Computed properties of NbTiMoCo (P4mm)

This crystal was built from HfTiMoCo (P4mm) by replacing Hf by Nb.

How was it computed?
We optimised the atoms and lattice with plane-wave PBEsol in VASP, keeping the symmetry. We then ran TASK (VASP) on the result. For comparison we relaxed it with the machine-learned potential PET-OMat-S.

Computing times, on virtual CPUs of a shared Intel Xeon server
Method | k-points | One run
PBEsol (VASP) | 11×11×6 | not given
r2SCAN (GPAW) | 11×11×6 | 88 s on 4 CPUs
TASK (VASP) | 11×11×6 | not given
RPA@PBEsol (VASP) | n/a | not given
PET-OMat-S | n/a | under 1 s on 1 CPU
PBEsol+DMFT (w2dynamics) | 18×18×10 | not given
One run is the wall time to compute the 4-atom cell from scratch, at fixed geometry with those k-points, plus any analysis of its bands, orbitals and charges, which differs between methods. The RPA's time for a cell covers about twenty starts of its program, on the primitive cell and several k-meshes, which count as one run. DMFT's k-points and times are for primitive cells, which can have fewer atoms, and one run covers its bands and all the iterations of its loop.

The properties listed below are for a state with no moment on Co. The Fermi velocity is from interpolated bands, which at times puts it 10 to 20% too low. TASK is a meta-GGA for band gaps, whose exchange depends strongly on the kinetic energy density, with LDA correlation. The density of states is a broadened average over interpolated bands, and can be 20% or more from the value at the Fermi level itself.

What does the calculation predict?
Property | Method and value
Formation energy (eV/atom) | PBEsol gives −0.179, PET-OMat-S gives −0.151
Volume per atom (Å³) | PBEsol gives 14.57, PET-OMat-S gives 15.17
Bulk modulus (GPa) | PET-OMat-S gives 176
Density of states at E_F (states/eV per atom) | PBEsol gives 0.84, TASK gives 0.73
Highest phonon at Γ (cm⁻¹) | PBEsol gives 306, PET-OMat-S gives 287
Mean Fermi velocity (10⁵ m/s) | PBEsol gives 2.5, TASK gives 2.6

It has no band gap in PBEsol, and the states at the Fermi level are mainly Co d and Mo d. Dynamical mean-field theory (PBEsol+DMFT in w2dynamics; U = 7.3 eV and J = 0.88 eV on Co d; U = 3.2 eV and J = 0.53 eV on Mo d; U = 3 eV and J = 0.48 eV on Nb d; U = 3.7 eV and J = 0.57 eV on Ti d) describes the paramagnet at 600 K. Such results depend on U and J. The paramagnet is a Fermi liquid. It has a mass enhancement of 1.3 and no large unscreened d moment.

What is known of its stability?
At 0 K, PBEsol finds no imaginary vibration at the zone centre. The RPA's numerical error is about 5 meV per atom in a crystal with a clear gap and 15 in one without (40 in a magnetic metal), or at times three times that, so it doesn't resolve smaller differences. Its formation energies count from magnetic elements whose own energies can be 0.1 to 0.2 eV per atom off. In RPA@PBEsol (VASP), at the PBEsol geometry and so with some strain energy, this crystal's formation energy from the elements is −0.126 eV/atom.

Where are the atoms?
data_NbTiMoCo
_symmetry_space_group_name_H-M 'P4mm'
_symmetry_Int_Tables_number 99
_cell_length_a 3.107
_cell_length_b 3.107
_cell_length_c 6.039
_cell_angle_alpha 90
_cell_angle_beta 90
_cell_angle_gamma 90
loop_
_atom_site_label
_atom_site_fract_x
_atom_site_fract_y
_atom_site_fract_z
Ti1 0 0 0.4836
Co1 0.5 0.5 0.2395
Mo1 0.5 0.5 0.7354
Nb1 0 0 0.9957